Relaxed structures: TiPt3S3Se5

In TiPt3S3Se5, a fraction x of the Se atoms was replaced by Te. Every composition used one cell of 12 atoms with 5 of these sites, and the atoms and the lattice relaxed.

TiPt3S3Se5 (Cm), relaxed in rev-vdW-DF2 (Quantum ESPRESSO):
{"group": "Cm", "cell": {"a": 22.519, "b": 3.633, "c": 6.176, "beta": 103.53}, "sites": [["Pt", "2a", 0.2517, 0.5, 0.7551], ["Pt", "2a", 0.2519, 0, 0.2563], ["Pt", "2a", 0.4991, 0.5, 0.9688], ["S", "2a", 0.1974, 0, 0.8746], ["S", "2a", 0.3058, 0, 0.6357], ["S", "2a", 0.4288, 0.5, 0.5929], ["Se", "2a", 0.0572, 0, 0.3752], ["Se", "2a", 0.0725, 0.5, 0.8886], ["Se", "2a", 0.1871, 0.5, 0.3646], ["Se", "2a", 0.3169, 0.5, 0.1467], ["Se", "2a", 0.438, 0, 0.0997], ["Ti", "2a", 0.4936, 0, 0.5419]]}

TiPt3S3TeSe4 (Cm), relaxed in rev-vdW-DF2 (Quantum ESPRESSO):
{"group": "Cm", "cell": {"a": 22.638, "b": 3.665, "c": 6.237, "beta": 102.23}, "sites": [["Pt", "2a", 0.0045, 0, 0.0438], ["Pt", "2a", 0.2426, 0.5, 0.7336], ["Pt", "2a", 0.2438, 0, 0.2288], ["S", "2a", 0.0732, 0, 0.4115], ["S", "2a", 0.192, 0.5, 0.3582], ["S", "2a", 0.296, 0.5, 0.104], ["Se", "2a", 0.0645, 0.5, 0.9064], ["Se", "2a", 0.1766, 0, 0.8463], ["Se", "2a", 0.4318, 0, 0.1309], ["Se", "2a", 0.4484, 0.5, 0.6437], ["Te", "2a", 0.317, 0, 0.6255], ["Ti", "2a", 0.0096, 0.5, 0.4672]]}

TiPt3S3Te3Se2 (Cm), relaxed in rev-vdW-DF2 (Quantum ESPRESSO):
{"group": "Cm", "cell": {"a": 22.87, "b": 3.726, "c": 6.322, "beta": 101.12}, "sites": [["Pt", "2a", 0.0035, 0, 0.0587], ["Pt", "2a", 0.2436, 0, 0.2233], ["Pt", "2a", 0.2452, 0.5, 0.7277], ["S", "2a", 0.0705, 0, 0.4124], ["S", "2a", 0.1944, 0.5, 0.3608], ["S", "2a", 0.2939, 0.5, 0.0952], ["Se", "2a", 0.1804, 0, 0.8422], ["Se", "2a", 0.4512, 0.5, 0.6585], ["Te", "2a", 0.0713, 0.5, 0.9109], ["Te", "2a", 0.317, 0, 0.6087], ["Te", "2a", 0.4202, 0, 0.1326], ["Ti", "2a", 0.0089, 0.5, 0.469]]}

TiPt3S3Te4Se (Cm), relaxed in rev-vdW-DF2 (Quantum ESPRESSO):
{"group": "Cm", "cell": {"a": 23.239, "b": 3.765, "c": 6.366, "beta": 100.9}, "sites": [["Pt", "2a", 0.0001, 0, 0.943], ["Pt", "2a", 0.2501, 0, 0.2728], ["Pt", "2a", 0.2526, 0.5, 0.7703], ["S", "2a", 0.2044, 0, 0.9043], ["S", "2a", 0.2999, 0, 0.6333], ["S", "2a", 0.4336, 0.5, 0.5931], ["Se", "2a", 0.0504, 0, 0.3431], ["Te", "2a", 0.0809, 0.5, 0.8659], ["Te", "2a", 0.1782, 0.5, 0.3883], ["Te", "2a", 0.3225, 0.5, 0.1612], ["Te", "2a", 0.434, 0, 0.0915], ["Ti", "2a", 0.4934, 0, 0.5332]]}

TiPt3S3Te5 (Cm), relaxed in rev-vdW-DF2 (Quantum ESPRESSO):
{"group": "Cm", "cell": {"a": 23.466, "b": 3.8, "c": 6.419, "beta": 100.3}, "sites": [["Pt", "2a", 0.0031, 0, 0.0714], ["Pt", "2a", 0.2458, 0, 0.2237], ["Pt", "2a", 0.2465, 0.5, 0.7206], ["S", "2a", 0.0713, 0, 0.4156], ["S", "2a", 0.1992, 0.5, 0.3613], ["S", "2a", 0.2924, 0.5, 0.0849], ["Te", "2a", 0.0655, 0.5, 0.9087], ["Te", "2a", 0.1765, 0, 0.8399], ["Te", "2a", 0.3172, 0, 0.6057], ["Te", "2a", 0.4234, 0, 0.1483], ["Te", "2a", 0.4464, 0.5, 0.6572], ["Ti", "2a", 0.0128, 0.5, 0.4627]]}
